Ag4SF2 (I4/mmm)

The starting structure is a calculated one from the Alexandria database (agm001083852).

HSE06+D3: hybrid DFT (VASP), gave the structure
r2SCAN+D3(BJ): meta-GGA DFT (VASP), relaxed for itself
SevenNet-l3i5+D3(BJ): machine-learned potential, relaxed for itself

Computing times, on virtual CPUs of a shared Intel Xeon server
Method | k-points | One run
HSE06+D3 (VASP) | 3×3×3 | 6.5 min on 2 CPUs
r2SCAN+D3(BJ) (VASP) | 6×6×6 | 5.5 min on 1 CPU
r2SCAN+rVV10 (VASP) | 6×6×6 | 7.8 min on 2 CPUs
HLE17 (VASP) | 6×6×6 | 5.6 min on 1 CPU
revPBE0 (VASP) | 3×3×3 | 1.7 min on 4 CPUs
HSE06+BSE (VASP) | 6×6×6 | 23 min on 16 CPUs
SevenNet-l3i5+D3(BJ) | n/a | under 1 s on 1 CPU
One run is the wall time to compute the 7-atom cell from scratch, at fixed geometry with those k-points, plus any analysis of its bands, orbitals and charges, which differs between methods. Semilocal runs correct the energies, forces and stresses of HSE06+D3 (VASP) for a coarse k-mesh, and a single run's time leaves them out. The time of a method with +BSE in its name includes its semilocal bands and screening, but not the run whose gap it borrows.

A machine-learned potential finds that this structure, once disturbed, distorts and gains at least 36 meV per atom. The formation energy's elemental references include the S8 molecule. HSE06+D3 (VASP): In tests on layered crystals, this functional mostly had a layer's own lattice within 1%, but put the layers 2 to 3% too far apart. The HSE06+D3 k-mesh is coarse, which can put its gap about 0.05 eV off.

data_Ag4SF2
_symmetry_space_group_name_H-M 'I4/mmm'
_symmetry_Int_Tables_number 139
_cell_length_a 4.812
_cell_length_b 4.812
_cell_length_c 11.85
_cell_angle_alpha 90
_cell_angle_beta 90
_cell_angle_gamma 90
loop_
_atom_site_label
_atom_site_fract_x
_atom_site_fract_y
_atom_site_fract_z
F1 0 0 0.3722
S1 0 0 0
Ag1 0 0.5 0
Ag2 0 0 0.1985

Property | HSE06+D3 | r2SCAN+D3(BJ) | SevenNet-l3i5+D3(BJ)
Band gap (eV) | 2.09 | 1.12 | n/a
Formation energy (eV/atom) | n/a | −0.647 | −0.477
Volume per atom (Å³) | 19.60 | 18.65 | 19.56
Harmonic-mean electron mass (m_e) | n/a | 0.492 | n/a
Harmonic-mean hole mass (m_e) | n/a | 0.80 | n/a

In HSE06+D3 the gap is indirect; the conduction edge is mainly Ag d and Ag s. HLE17 in the program VASP disagrees on the harmonic-mean hole mass, giving 1.12 m_e. revPBE0 typically makes a semiconductor's gap 0.6 eV too wide. The hybrid revPBE0 in the program VASP disagrees on the band gap, giving 2.87 eV. Excitons were added by the Bethe-Salpeter equation (HSE06+BSE, in VASP), on r2SCAN bands moved rigidly to the gap of HSE06+D3. The equation's k-mesh and limited bands can put its refractive index 5% off, or 10% near the absorption edge. HSE06's gap is often 1 to 3 eV too narrow in a wide-gap crystal, and about 1 eV in a thin film, which puts the excitons too low by as much, and an index up to 15% too high. In HSE06+BSE, the mean refractive index at 589 nm is 2.44.

At 0 K, SevenNet-l3i5+D3(BJ) finds it unstable against strain.